Eu2Cu3Si5 (Ibam)

The starting structure is that of Ce2Rh3Si5 (Ibam), with Ce replaced by Eu, and Rh replaced by Cu.

Method
VASP relaxed the atoms and the lattice in PBE+U, with PBE PAW potentials (Si, Cu, Eu), a 520 eV cutoff, Gaussian smearing of 0.1 eV, U = 6 eV on Eu f and 5×5×5 k-points along the computed cell's own vectors. The spins are collinear and spin–orbit coupling is left out, so no moment has an orbital part. An atom's moment is the part within a sphere round it, so the atoms' moments needn't add up to the cell's. In a test, a search of spin orders like the one below ended with antiparallel spins for three in four known antiferromagnets, and with parallel ones for seven in eight ferromagnets.

Computing times, on virtual CPUs of a shared Intel Xeon server
Method | k-points | Work | Runs | Total CPU time
PBE+U (VASP) | 5×5×5 | 1 cell of 20 atoms, relaxed | 6 | 39 h
A total includes any relaxation, mostly from another method's geometry, and further runs for band edges, spin states, other properties or references, whose cells and meshes can differ.

The PBE+U formation energy is against the pure elements, each relaxed by the same method, and has no fitted corrections. In a test on known compounds, such values lay typically 0.05 eV per atom from measured enthalpies, and over 0.18 in one case of ten. It doesn't show whether the crystal is stable against other compounds.

Structure
The crystal is orthorhombic, Ibam (No. 72), with a = 10.108 Å, b = 11.674 Å, c = 5.850 Å. These and the sites are of the conventional cell, and the computed one has 20 atoms.

Element | Site | Position | Spin moment in PBE+U (μB)
Si | 4b | 0, 1/2, 1/4 | −0.02
Si | 8g | 0, 0.2402, 1/4 | −0.02
Si | 8j | 0.3612, 0.3809, 0 | −0.02
Cu | 4a | 0, 0, 1/4 | −0.02
Cu | 8j | 0.1226, 0.3693, 0 | −0.01
Eu | 8j | 0.2566, 0.1253, 0 | 6.68

Results
Property | Method and value
Net spin moment of the 20-atom cell | PBE+U gives 27.83 μB
Formation energy | PBE+U gives −0.349 eV/atom
Volume | PBE+U gives 17.26 Å³ per atom

In PBE+U the state given has parallel spins, and no gap or one of under 0.1 eV. Its spins started with sizes of 7 μB on Eu. The crystal was first relaxed from a start with parallel spins, and two other patterns of signs were then tried at that geometry. The first state is the one given. The nearest other had antiparallel spins that don't cancel, with a net moment of 13.91 μB for this cell, and lay 4 meV per atom of Eu above it. So small a difference leaves the true order open. The relaxation kept the symmetry of the atoms and their starting spins. Any distortions of under 0.02 Å were then averaged out.